Relaxed structures: Cu2In

In Cu2In, every Cu atom was replaced by Ni, Ag or Au. Each began in the structure of Cu2In, and the atoms and the lattice relaxed within its symmetry.

Cu2In (Fd-3m), relaxed in LDA (GPAW):
{"group": "Fd-3m", "origin": 2, "cell": {"a": 6.935}, "sites": [["Cu", "16c", 0, 0, 0], ["In", "8b", 0.125, 0.125, 0.625]]}

Cu2In (Fd-3m), relaxed in MS-PBEl (VASP):
{"group": "Fd-3m", "origin": 2, "cell": {"a": 7.053}, "sites": [["Cu", "16c", 0, 0, 0], ["In", "8b", 0.125, 0.125, 0.625]]}

Cu2In (Fd-3m), relaxed in r2SCAN+rVV10 (our DFT code):
{"group": "Fd-3m", "origin": 2, "cell": {"a": 7.022}, "sites": [["Cu", "16c", 0, 0, 0], ["In", "8b", 0.125, 0.125, 0.625]]}

Cu2In (Fd-3m), relaxed in HISS (our DFT code):
{"group": "Fd-3m", "origin": 2, "cell": {"a": 7.105}, "sites": [["Cu", "16c", 0, 0, 0], ["In", "8b", 0.125, 0.125, 0.625]]}

Cu2In (Fd-3m), relaxed in WC (SIESTA):
{"group": "Fd-3m", "origin": 2, "cell": {"a": 7.033}, "sites": [["Cu", "16c", 0, 0, 0], ["In", "8b", 0.125, 0.125, 0.625]]}

Ni2In (Fd-3m), relaxed in MS-PBEl (VASP):
{"group": "Fd-3m", "origin": 2, "cell": {"a": 6.88}, "sites": [["In", "8b", 0.125, 0.125, 0.625], ["Ni", "16c", 0, 0, 0]]}

Ni2In (Fd-3m), relaxed in r2SCAN+rVV10 (our DFT code):
{"group": "Fd-3m", "origin": 2, "cell": {"a": 6.851}, "sites": [["In", "8b", 0.125, 0.125, 0.625], ["Ni", "16c", 0, 0, 0]]}

Ni2In (Fd-3m), relaxed in HSE06 (our DFT code):
{"group": "Fd-3m", "origin": 2, "cell": {"a": 6.886}, "sites": [["In", "8b", 0.125, 0.125, 0.625], ["Ni", "16c", 0, 0, 0]]}

Ni2In (Fd-3m), relaxed in HISS (our DFT code):
{"group": "Fd-3m", "origin": 2, "cell": {"a": 6.846}, "sites": [["In", "8b", 0.125, 0.125, 0.625], ["Ni", "16c", 0, 0, 0]]}

Ag2In (Fd-3m), unstable to distortion according to a learned potential, relaxed in r2SCAN (our DFT code):
{"group": "Fd-3m", "origin": 2, "cell": {"a": 7.837}, "sites": [["Ag", "16c", 0, 0, 0], ["In", "8b", 0.125, 0.125, 0.625]]}

Ag2In (Fd-3m), unstable to distortion according to a learned potential, relaxed in PBEsol (our DFT code):
{"group": "Fd-3m", "origin": 2, "cell": {"a": 7.751}, "sites": [["Ag", "16c", 0, 0, 0], ["In", "8b", 0.125, 0.125, 0.625]]}

Ag2In (Fd-3m), unstable to distortion according to a learned potential, relaxed in LDA (GPAW):
{"group": "Fd-3m", "origin": 2, "cell": {"a": 7.646}, "sites": [["Ag", "16c", 0, 0, 0], ["In", "8b", 0.125, 0.125, 0.625]]}

Ag2In (Fd-3m), unstable to distortion according to a learned potential, relaxed in MS-PBEl (VASP):
{"group": "Fd-3m", "origin": 2, "cell": {"a": 7.814}, "sites": [["Ag", "16c", 0, 0, 0], ["In", "8b", 0.125, 0.125, 0.625]]}

Ag2In (Fd-3m), unstable to distortion according to a learned potential, relaxed in r2SCAN+rVV10 (our DFT code):
{"group": "Fd-3m", "origin": 2, "cell": {"a": 7.78}, "sites": [["Ag", "16c", 0, 0, 0], ["In", "8b", 0.125, 0.125, 0.625]]}

Ag2In (Fd-3m), unstable to distortion according to a learned potential, relaxed in HSE06 (our DFT code):
{"group": "Fd-3m", "origin": 2, "cell": {"a": 7.889}, "sites": [["Ag", "16c", 0, 0, 0], ["In", "8b", 0.125, 0.125, 0.625]]}

Ag2In (Fd-3m), unstable to distortion according to a learned potential, relaxed in HISS (our DFT code):
{"group": "Fd-3m", "origin": 2, "cell": {"a": 7.875}, "sites": [["Ag", "16c", 0, 0, 0], ["In", "8b", 0.125, 0.125, 0.625]]}

Au2In (Fd-3m), unstable to distortion according to a learned potential, relaxed in LDA (GPAW):
{"group": "Fd-3m", "origin": 2, "cell": {"a": 7.757}, "sites": [["Au", "16c", 0, 0, 0], ["In", "8b", 0.125, 0.125, 0.625]]}

Au2In (Fd-3m), unstable to distortion according to a learned potential, relaxed in MS-PBEl (VASP):
{"group": "Fd-3m", "origin": 2, "cell": {"a": 7.801}, "sites": [["Au", "16c", 0, 0, 0], ["In", "8b", 0.125, 0.125, 0.625]]}

Au2In (Fd-3m), unstable to distortion according to a learned potential, relaxed in r2SCAN+rVV10 (our DFT code):
{"group": "Fd-3m", "origin": 2, "cell": {"a": 7.821}, "sites": [["Au", "16c", 0, 0, 0], ["In", "8b", 0.125, 0.125, 0.625]]}

Au2In (Fd-3m), unstable to distortion according to a learned potential, relaxed in HSE06 (our DFT code):
{"group": "Fd-3m", "origin": 2, "cell": {"a": 7.875}, "sites": [["Au", "16c", 0, 0, 0], ["In", "8b", 0.125, 0.125, 0.625]]}

Au2In (Fd-3m), unstable to distortion according to a learned potential, relaxed in HISS (our DFT code):
{"group": "Fd-3m", "origin": 2, "cell": {"a": 7.853}, "sites": [["Au", "16c", 0, 0, 0], ["In", "8b", 0.125, 0.125, 0.625]]}

Au2In (Fd-3m), unstable to distortion according to a learned potential, relaxed in WC (SIESTA):
{"group": "Fd-3m", "origin": 2, "cell": {"a": 7.832}, "sites": [["Au", "16c", 0, 0, 0], ["In", "8b", 0.125, 0.125, 0.625]]}

Ni2In (Fd-3m), held on the lattice of Cu2In, spin-polarized, relaxed in r2SCAN (our DFT code):
{"group": "Fd-3m", "origin": 2, "cell": {"a": 7.056}, "sites": [["In", "8b", 0.125, 0.125, 0.625], ["Ni", "16c", 0, 0, 0]]}

Ni2In (Fd-3m), held on the lattice of Cu2In, spin-polarized, relaxed in PBEsol (our DFT code):
{"group": "Fd-3m", "origin": 2, "cell": {"a": 7.025}, "sites": [["In", "8b", 0.125, 0.125, 0.625], ["Ni", "16c", 0, 0, 0]]}

Ni2In (Fd-3m), held on the lattice of Cu2In, spin-polarized, relaxed in LDA (GPAW):
{"group": "Fd-3m", "origin": 2, "cell": {"a": 6.935}, "sites": [["In", "8b", 0.125, 0.125, 0.625], ["Ni", "16c", 0, 0, 0]]}

Ni2In (Fd-3m), held on the lattice of Cu2In, spin-polarized, relaxed in MS-PBEl (VASP):
{"group": "Fd-3m", "origin": 2, "cell": {"a": 7.053}, "sites": [["In", "8b", 0.125, 0.125, 0.625], ["Ni", "16c", 0, 0, 0]]}

Ni2In (Fd-3m), held on the lattice of Cu2In, spin-polarized, relaxed in r2SCAN+rVV10 (our DFT code):
{"group": "Fd-3m", "origin": 2, "cell": {"a": 7.022}, "sites": [["In", "8b", 0.125, 0.125, 0.625], ["Ni", "16c", 0, 0, 0]]}

Ni2In (Fd-3m), held on the lattice of Cu2In, spin-polarized, relaxed in HSE06 (our DFT code) (doubtful):
{"group": "Fd-3m", "origin": 2, "cell": {"a": 7.131}, "sites": [["In", "8b", 0.125, 0.125, 0.625], ["Ni", "16c", 0, 0, 0]]}

Ni2In (Fd-3m), held on the lattice of Cu2In, spin-polarized, relaxed in HISS (our DFT code) (doubtful):
{"group": "Fd-3m", "origin": 2, "cell": {"a": 7.105}, "sites": [["In", "8b", 0.125, 0.125, 0.625], ["Ni", "16c", 0, 0, 0]]}
